MgYGaO4 (I4mm)

MgYGaO4 was built from CaYAlO4 (I4mm) by replacing Al by Ga, then replacing Ca by Mg.

How was it computed?
Quantum ESPRESSO relaxed the cell in PBE, with GBRV 1.5 ultrasoft PBE pseudopotentials, cutoffs of 50 Ry for the orbitals and 400 Ry for the density, and Gaussian smearing of 0.02 eV. That geometry also served for the hybrid HSE06@PBE (GPAW) and r2SCAN (GPAW). A copy was also relaxed with the machine-learned potential MACE-MPA-0+D3(BJ).

Computing times, on virtual CPUs of a shared server
Method | k-points | One run
PBE (Quantum ESPRESSO) | 6×6×6 | not given
r2SCAN (GPAW) | 6×6×6 | 5.7 min on 2 CPUs
HSE06@PBE (GPAW) | 4×4×4 | 6.8 min on 2 CPUs
MACE-MPA-0+D3(BJ) | n/a | under 1 s on 1 CPU
One run is the wall time to compute the 7-atom cell from scratch, at fixed geometry with those k-points, plus any analysis of its bands, orbitals and charges, which differs between methods.

A machine-learned potential finds that this structure, once disturbed, distorts and gains at least 204 meV per atom.

Where are the atoms?
data_MgYGaO4
_symmetry_space_group_name_H-M 'I4mm'
_symmetry_Int_Tables_number 107
_cell_length_a 3.743
_cell_length_b 3.743
_cell_length_c 11.724
_cell_angle_alpha 90
_cell_angle_beta 90
_cell_angle_gamma 90
loop_
_atom_site_label
_atom_site_fract_x
_atom_site_fract_y
_atom_site_fract_z
O1 0 0 0.1828
O2 0 0 0.8244
O3 0 0.5 0.0076
Ga1 0 0 0.9872
Mg1 0 0 0.349
Y1 0 0 0.6414

Ga has 6 O at 1.89 to 2.29 Å.

What is known of its stability?
At 0 K, PBE finds a vibration that is very soft or unstable.

What does the calculation predict?
Band gap (eV): PBE gives 3.05, HSE06@PBE gives 4.59, r2SCAN gives 3.79
Formation energy (eV/atom): PBE gives −2.408, MACE-MPA-0+D3(BJ) gives −2.669
Volume per atom (Å³): PBE gives 11.73, MACE-MPA-0+D3(BJ) gives 11.51
Highest TO phonon at Γ (cm⁻¹): MACE-MPA-0+D3(BJ) gives 758

In PBE the gap is indirect; the valence edge is mainly O p; the conduction edge is mainly Mg s and O s.